Relaxed structures: EuIn4

Films of EuIn4 were cut with (100) or (110) faces. Each has the bulk's composition, and bare surfaces. The in-plane lattice was held at the bulk's, and all atoms relaxed.

EuIn4 (C2/m), spin-polarized, relaxed in PBEsol:
{"group": "C2/m", "cell": {"a": 11.804, "b": 4.811, "c": 9.914, "beta": 110.54}, "sites": [["Eu", "4i", 0.15, 0, 0.1937], ["In", "4i", 0.0402, 0.5, 0.3773], ["In", "4i", 0.0923, 0.5, 0.9395], ["In", "4i", 0.1555, 0, 0.8261], ["In", "4i", 0.1757, 0, 0.5419]]}

EuIn4 (C2/m), spin-polarized, relaxed in r2SCAN:
{"group": "C2/m", "cell": {"a": 12.531, "b": 4.879, "c": 9.8, "beta": 111.61}, "sites": [["Eu", "4i", 0.144, 0, 0.1953], ["In", "4i", 0.0602, 0.5, 0.4013], ["In", "4i", 0.0733, 0.5, 0.9148], ["In", "4i", 0.1735, 0, 0.8537], ["In", "4i", 0.1801, 0, 0.5549]]}

The (100) surface of EuIn4 (C2/m), 11.1 Å film, spin-polarized, relaxed in PBEsol:
20
Lattice="9.9152 0 0 0 4.81 0 0 0 23.1526" pbc="T T F"
In 6.439 2.405 6.548
In 0.408 2.405 7.318
In 1.972 0 7.621
In 4.927 0 7.705
Eu 8.324 0 8.237
In 6.457 2.405 9.57
Eu 3.182 2.405 9.7
In 9.332 2.405 10.392
In 1.09 0 10.554
In 5.64 0 11.005
In 8.414 0 12.148
In 3.049 0 12.599
In 4.721 2.405 12.761
Eu 0.957 2.405 13.452
In 7.597 2.405 13.582
Eu 5.73 0 14.916
In 9.127 0 15.448
In 2.167 0 15.532
In 3.731 2.405 15.835
In 7.615 2.405 16.605

The (100) surface of EuIn4 (C2/m), 11.1 Å film, spin-polarized, relaxed in r2SCAN:
20
Lattice="9.7962 0 0 0 4.877 0 0 0 23.1526" pbc="T T F"
In 6.371 2.438 6.446
In 0.383 2.438 7.191
In 4.86 0 7.54
In 1.908 0 7.55
Eu 8.233 0 8.199
In 6.361 2.438 9.507
Eu 3.095 2.438 9.635
In 9.194 2.438 10.428
In 1.043 0 10.569
In 5.596 0 10.938
In 8.289 0 12.215
In 3.046 0 12.583
In 4.691 2.438 12.725
Eu 0.994 2.438 13.518
In 7.525 2.438 13.646
Eu 5.652 0 14.954
In 2.181 0 15.602
In 9.025 0 15.613
In 3.706 2.438 15.961
In 7.514 2.438 16.707

The (110) surface of EuIn4 (C2/m), 8.8 Å film, spin-polarized, relaxed in PBEsol:
20
Lattice="6.3731 0.0035 0 -3.1589 9.3762 0 0 0 20.5008" pbc="T T F"
In 2.482 1.369 6.166
In 3.548 4.072 6.677
Eu -1.647 7.36 6.812
In 1.245 8.937 7.53
In -0.03 3.833 7.775
In 1.776 6.11 7.96
In 0.437 0.899 8.24
Eu 3.368 2.257 9.659
In 4.491 5.502 9.692
In -0.596 8.244 9.757
In 0.175 2.381 10.744
In 1.461 5.127 10.809
Eu 2.584 8.372 10.842
In 2.301 0.35 12.26
In 4.177 4.518 12.541
In -0.39 6.792 12.726
In 4.708 1.692 12.971
Eu 1.226 3.266 13.689
In 2.404 6.557 13.824
In -2.903 9.257 14.335

The (110) surface of EuIn4 (C2/m), 8.8 Å film, spin-polarized, relaxed in r2SCAN:
20
Lattice="6.7248 -0.0096 0 -3.3524 9.2094 0 0 0 20.5008" pbc="T T F"
In 2.565 1.215 6.436
In 3.606 3.919 6.56
Eu -1.934 7.156 6.834
In 1.133 8.594 7.586
In -0.414 3.958 7.812
In 1.761 5.808 7.837
In 0.09 1.05 7.995
Eu 3.887 2.293 9.731
In -1.025 8.478 9.733
In 4.651 5.594 9.814
In 1.608 4.827 10.686
In 0.559 1.952 10.767
Eu 2.372 8.127 10.77
In 2.797 0.17 12.505
In 4.498 4.612 12.664
In -0.052 6.472 12.689
In 5.126 1.826 12.915
Eu 1.468 3.273 13.667
In 2.653 6.501 13.941
In 0.321 0.005 14.064
